Relaxed structures: Cu7Ge

In Cu7Ge, one Ge atom in 4 was replaced by Sn, Sb or Bi. All runs used one cell of 32 atoms, in which the atoms and the lattice relaxed.

Sn substituting for Ge in Cu7Ge (Fm-3m), 1 in 4, relaxed in r2SCAN:
{"group": "Pm-3m", "cell": {"a": 7.287}, "sites": [["Cu", "1a", 0, 0, 0], ["Cu", "3c", 0, 0.5, 0.5], ["Cu", "12i", 0, 0.2487, 0.2487], ["Cu", "12j", 0.2441, 0.2441, 0.5], ["Ge", "3d", 0, 0, 0.5], ["Sn", "1b", 0.5, 0.5, 0.5]]}

Sn substituting for Ge in Cu7Ge (Fm-3m), 1 in 4, relaxed in PBEsol:
{"group": "Pm-3m", "cell": {"a": 7.258}, "sites": [["Cu", "1a", 0, 0, 0], ["Cu", "3c", 0, 0.5, 0.5], ["Cu", "12i", 0, 0.2488, 0.2488], ["Cu", "12j", 0.2442, 0.2442, 0.5], ["Ge", "3d", 0, 0, 0.5], ["Sn", "1b", 0.5, 0.5, 0.5]]}

Sn substituting for Ge in Cu7Ge (Fm-3m), 1 in 4, relaxed in r2SCAN+SOC:
{"group": "Pm-3m", "cell": {"a": 7.287}, "sites": [["Cu", "1a", 0, 0, 0], ["Cu", "3c", 0, 0.5, 0.5], ["Cu", "12i", 0, 0.2487, 0.2487], ["Cu", "12j", 0.2441, 0.2441, 0.5], ["Ge", "3d", 0, 0, 0.5], ["Sn", "1b", 0.5, 0.5, 0.5]]}

Sb substituting for Ge in Cu7Ge (Fm-3m), 1 in 4, relaxed in r2SCAN:
{"group": "Pm-3m", "cell": {"a": 7.292}, "sites": [["Cu", "1a", 0, 0, 0], ["Cu", "3c", 0, 0.5, 0.5], ["Cu", "12i", 0, 0.2488, 0.2488], ["Cu", "12j", 0.2437, 0.2437, 0.5], ["Ge", "3d", 0, 0, 0.5], ["Sb", "1b", 0.5, 0.5, 0.5]]}

Sb substituting for Ge in Cu7Ge (Fm-3m), 1 in 4, relaxed in PBEsol:
{"group": "Pm-3m", "cell": {"a": 7.263}, "sites": [["Cu", "1a", 0, 0, 0], ["Cu", "3c", 0, 0.5, 0.5], ["Cu", "12i", 0, 0.2488, 0.2488], ["Cu", "12j", 0.2439, 0.2439, 0.5], ["Ge", "3d", 0, 0, 0.5], ["Sb", "1b", 0.5, 0.5, 0.5]]}

Sb substituting for Ge in Cu7Ge (Fm-3m), 1 in 4, relaxed in r2SCAN+SOC:
{"group": "Pm-3m", "cell": {"a": 7.292}, "sites": [["Cu", "1a", 0, 0, 0], ["Cu", "3c", 0, 0.5, 0.5], ["Cu", "12i", 0, 0.2488, 0.2488], ["Cu", "12j", 0.2437, 0.2437, 0.5], ["Ge", "3d", 0, 0, 0.5], ["Sb", "1b", 0.5, 0.5, 0.5]]}

Bi substituting for Ge in Cu7Ge (Fm-3m), 1 in 4, relaxed in r2SCAN:
{"group": "Pm-3m", "cell": {"a": 7.324}, "sites": [["Bi", "1b", 0.5, 0.5, 0.5], ["Cu", "1a", 0, 0, 0], ["Cu", "3c", 0, 0.5, 0.5], ["Cu", "12i", 0, 0.2481, 0.2481], ["Cu", "12j", 0.2395, 0.2395, 0.5], ["Ge", "3d", 0, 0, 0.5]]}

Bi substituting for Ge in Cu7Ge (Fm-3m), 1 in 4, relaxed in PBEsol:
{"group": "Pm-3m", "cell": {"a": 7.293}, "sites": [["Bi", "1b", 0.5, 0.5, 0.5], ["Cu", "1a", 0, 0, 0], ["Cu", "3c", 0, 0.5, 0.5], ["Cu", "12i", 0, 0.2481, 0.2481], ["Cu", "12j", 0.2398, 0.2398, 0.5], ["Ge", "3d", 0, 0, 0.5]]}

Bi substituting for Ge in Cu7Ge (Fm-3m), 1 in 4, relaxed in r2SCAN+SOC:
{"group": "Pm-3m", "cell": {"a": 7.323}, "sites": [["Bi", "1b", 0.5, 0.5, 0.5], ["Cu", "1a", 0, 0, 0], ["Cu", "3c", 0, 0.5, 0.5], ["Cu", "12i", 0, 0.2481, 0.2481], ["Cu", "12j", 0.2395, 0.2395, 0.5], ["Ge", "3d", 0, 0, 0.5]]}
